Relaxed structures: Sn3Si3C4Ge2

In Sn3Si3C4Ge2, every Si atom was replaced by Nb, Ta or Pb. Each began in the structure of Sn3Si3C4Ge2, and the atoms and the lattice relaxed within its symmetry.

Sn3Nb3C4Ge2 (P3m1), unstable to distortion according to a learned potential, relaxed in rev-vdW-DF2 (VASP):
{"group": "P3m1", "cell": {"a": 3.407, "c": 21.778}, "sites": [["C", "1a", 0, 0, 0.854], ["C", "1b", "1/3", "2/3", 0.5237], ["C", "1b", "1/3", "2/3", 0.9966], ["C", "1c", "2/3", "1/3", 0.1194], ["Ge", "1a", 0, 0, 0.3524], ["Ge", "1c", "2/3", "1/3", 0.703], ["Nb", "1b", "1/3", "2/3", 0.0927], ["Nb", "1b", "1/3", "2/3", 0.6157], ["Nb", "1c", "2/3", "1/3", 0.8203], ["Sn", "1a", 0, 0, 0.4816], ["Sn", "1a", 0, 0, 0.9576], ["Sn", "1c", "2/3", "1/3", 0.2329]]}

Sn3Pb3C4Ge2 (P3m1), unstable to distortion according to a learned potential, relaxed in rev-vdW-DF2 (VASP):
{"group": "P3m1", "cell": {"a": 3.657, "c": 22.215}, "sites": [["C", "1a", 0, 0, 0.8788], ["C", "1b", "1/3", "2/3", 0.0083], ["C", "1b", "1/3", "2/3", 0.4737], ["C", "1c", "2/3", "1/3", 0.151], ["Ge", "1a", 0, 0, 0.3188], ["Ge", "1c", "2/3", "1/3", 0.7104], ["Pb", "1b", "1/3", "2/3", 0.1116], ["Pb", "1b", "1/3", "2/3", 0.5879], ["Pb", "1c", "2/3", "1/3", 0.8376], ["Sn", "1a", 0, 0, 0.4485], ["Sn", "1a", 0, 0, 0.9755], ["Sn", "1c", "2/3", "1/3", 0.2478]]}
